Relaxed structures: Sc3GaN4

One point defect at a time was put into Sc3GaN4: N vacancy (next to 4 Ga and 2 Sc); Ga-on-Sc antisite (site 2 of 2); Ga vacancy. The perfect cell has 32 atoms. Its lattice was held, and the atoms relaxed.

A neutral N vacancy (next to 4 Ga and 2 Sc) in Sc3GaN4 (P4/mmm), 32-atom cell, relaxed in r2SCAN:
31
Lattice="6.3012 0 0 0 0 6.3012 -3.1506 -8.8349 3.1506" pbc="T T T"
Ga -1.244 -4.419 1.623
Ga 2.107 -4.419 1.631
N 1.578 -2.329 1.56
N 4.715 -2.322 1.563
Sc 4.714 -0.001 1.561
Sc 3.146 -6.622 3.138
Sc 3.146 -2.216 3.138
N 3.134 -0.022 3.132
N 6.283 -0.003 3.133
Sc -0.003 -6.57 3.153
Sc -0.003 -2.268 3.153
N -0.214 -4.419 3.32
Sc -1.582 -8.832 4.713
N -1.619 -6.607 4.708
N 1.549 -6.568 4.694
N 1.549 -2.27 4.694
N 4.682 -2.231 4.708
Sc 1.563 -0.002 4.712
Sc 4.72 -0.006 4.713
Ga 1.426 -4.419 4.848
Ga -1.53 -4.419 4.871
N 3.039 -4.419 6.057
N -0.113 -4.419 6.243
Sc -0.009 -6.592 6.3
Sc 3.143 -6.591 6.259
Sc -0.009 -2.246 6.3
Sc 3.143 -2.247 6.259
N 3.132 0 6.283
N -1.586 -6.516 7.864
N 1.578 -6.509 7.862
N 3.134 -8.816 9.433

A neutral N vacancy (next to 4 Ga and 2 Sc) in Sc3GaN4 (P4/mmm), 32-atom cell, relaxed in PBEsol:
31
Lattice="6.2618 0 0 0 0 6.2618 -3.1309 -8.8046 3.1309" pbc="T T T"
Ga -1.256 -4.404 1.609
Ga 2.035 -4.404 1.622
N 1.565 -2.304 1.552
N 4.683 -2.305 1.555
Sc 1.56 0 1.554
Sc 4.686 -0.001 1.552
Sc -0.004 -6.559 3.133
Sc 3.126 -6.605 3.121
Sc -0.004 -2.248 3.133
Sc 3.126 -2.203 3.121
N 3.115 -0.023 3.112
N 6.243 -0.002 3.114
N -0.187 -4.404 3.292
N -1.604 -6.591 4.679
N 1.544 -6.563 4.666
N 1.544 -2.245 4.666
N 4.658 -2.217 4.679
Sc 1.555 -0.002 4.683
Sc 4.691 -0.003 4.684
Ga -1.522 -4.404 4.836
Ga 1.429 -4.404 4.792
N 3.028 -4.404 6.027
Sc 3.124 -6.573 6.224
N -0.092 -4.404 6.212
Sc 3.124 -2.235 6.224
N 3.112 -0.001 6.244
Sc -0.007 -6.574 6.257
Sc -0.007 -2.234 6.257
N -1.579 -6.503 7.817
N 1.565 -6.503 7.814
N 3.115 -8.785 9.374

A neutral Ga-on-Sc antisite (site 2 of 2) in Sc3GaN4 (P4/mmm), 32-atom cell, relaxed in r2SCAN:
{"group": "I4/mmm", "cell": {"a": 6.301, "c": 17.67}, "sites": [["Ga", "2b", 0, 0, 0.5], ["Ga", "4d", 0, 0.5, 0.25], ["Ga", "4e", 0, 0, 0.2482], ["N", "4e", 0, 0, 0.1277], ["N", "4e", 0, 0, 0.3724], ["N", "8f", 0.25, 0.25, 0.25], ["N", "8g", 0, 0.5, 0.1278], ["N", "8h", 0.2481, 0.2481, 0.5], ["Sc", "2a", 0, 0, 0], ["Sc", "4c", 0, 0.5, 0], ["Sc", "16m", 0.2484, 0.2484, 0.372]]}

A neutral Ga-on-Sc antisite (site 2 of 2) in Sc3GaN4 (P4/mmm), 32-atom cell, relaxed in PBEsol:
{"group": "I4/mmm", "cell": {"a": 6.262, "c": 17.609}, "sites": [["Ga", "2b", 0, 0, 0.5], ["Ga", "4d", 0, 0.5, 0.25], ["Ga", "4e", 0, 0, 0.2482], ["N", "4e", 0, 0, 0.1271], ["N", "4e", 0, 0, 0.3729], ["N", "8f", 0.25, 0.25, 0.25], ["N", "8g", 0, 0.5, 0.127], ["N", "8h", 0.2488, 0.2488, 0.5], ["Sc", "2a", 0, 0, 0], ["Sc", "4c", 0, 0.5, 0], ["Sc", "16m", 0.2485, 0.2485, 0.3724]]}

A neutral Ga vacancy in Sc3GaN4 (P4/mmm), 32-atom cell, relaxed in r2SCAN:
{"group": "I4/mmm", "cell": {"a": 6.301, "c": 17.67}, "sites": [["Ga", "2b", 0, 0, 0.5], ["Ga", "4c", 0, 0.5, 0], ["N", "4e", 0, 0, 0.1292], ["N", "4e", 0, 0, 0.3722], ["N", "8f", 0.25, 0.25, 0.25], ["N", "8g", 0, 0.5, 0.1214], ["N", "8h", 0.2269, 0.2269, 0.5], ["Sc", "4d", 0, 0.5, 0.25], ["Sc", "4e", 0, 0, 0.2517], ["Sc", "16m", 0.2467, 0.2467, 0.1201]]}

A neutral Ga vacancy in Sc3GaN4 (P4/mmm), 32-atom cell, relaxed in PBEsol:
{"group": "I4/mmm", "cell": {"a": 6.262, "c": 17.609}, "sites": [["Ga", "2b", 0, 0, 0.5], ["Ga", "4c", 0, 0.5, 0], ["N", "4e", 0, 0, 0.1293], ["N", "4e", 0, 0, 0.3717], ["N", "8f", 0.25, 0.25, 0.25], ["N", "8g", 0, 0.5, 0.1225], ["N", "8h", 0.2278, 0.2278, 0.5], ["Sc", "4d", 0, 0.5, 0.25], ["Sc", "4e", 0, 0, 0.2515], ["Sc", "16m", 0.2469, 0.2469, 0.1205]]}
